Orthorhombic Ca2Sn4Se5S from first principles

Ca2Sn4Se5S was modelled from CaSn2S3 (I4/mmm) by replacing 83.3% of the S by Se in an ordered pattern.

We optimised the atoms and lattice with plane-wave PBEsol in our DFT code, keeping the symmetry. For comparison we relaxed it with the machine-learned potential PET-OMat-S, r2SCAN (our DFT code) and mBEEF (VASP).

Computing times, on virtual CPUs of a shared AMD EPYC server
Method | k-points | One run
PBEsol (our DFT code) | 5×5×5 | 68 s on 1 CPU
r2SCAN (our DFT code) | 5×5×5 | 49 s on 1 CPU
mBEEF (VASP) | 5×5×5 | not given
HISS (our DFT code) | 3×3×3 | 85 s on 2 CPUs
HSE06 (our DFT code) | 3×3×3 | 66 s on 2 CPUs
PET-OMat-S | n/a | under 1 s on 1 CPU
One run is the wall time to compute the 12-atom cell from scratch, at fixed geometry with those k-points, plus any analysis of its bands, orbitals and charges, which differs between methods. Semilocal runs correct the energies, forces and stresses of HISS (our DFT code) and HSE06 (our DFT code) for a coarse k-mesh, and a single run's time leaves them out.

The formation energy's elemental references include the S8 molecule. mBEEF is a meta-GGA that was fitted to molecules, solids and adsorption together.

data_Ca2Sn4Se5S
_symmetry_space_group_name_H-M 'Cmmm'
_symmetry_Int_Tables_number 65
_cell_length_a 5.898
_cell_length_b 17.768
_cell_length_c 5.897
_cell_angle_alpha 90
_cell_angle_beta 90
_cell_angle_gamma 90
loop_
_atom_site_label
_atom_site_fract_x
_atom_site_fract_y
_atom_site_fract_z
Se1 0 0.5 0
S1 0 0 0.5
Se2 0 0.1643 0
Se3 0 0.3348 0.5
Ca1 0 0 0
Ca2 0 0.5 0.5
Sn1 0 0.3344 0
Sn2 0 0.1603 0.5

Ca has 2 S at 2.95 and 4 Se at 2.92 to 2.95 Å.

Property | PBEsol | PET-OMat-S | r2SCAN | mBEEF
Formation energy (eV/atom) | −0.984 | −0.960 | −1.047 | −0.955
Volume per atom (Å³) | 25.75 | 27.15 | 26.63 | 26.83
Bulk modulus (GPa) | 55 | 49 | n/a | n/a
Shear modulus (GPa) | 30 | 25 | n/a | n/a
Debye temperature from elasticity (K) | 268 | 247 | n/a | n/a

At 0 K, PBEsol finds no imaginary vibration at the zone centre, though r2SCAN finds it unstable, with imaginary vibration at the zone centre (down to 31i cm⁻¹).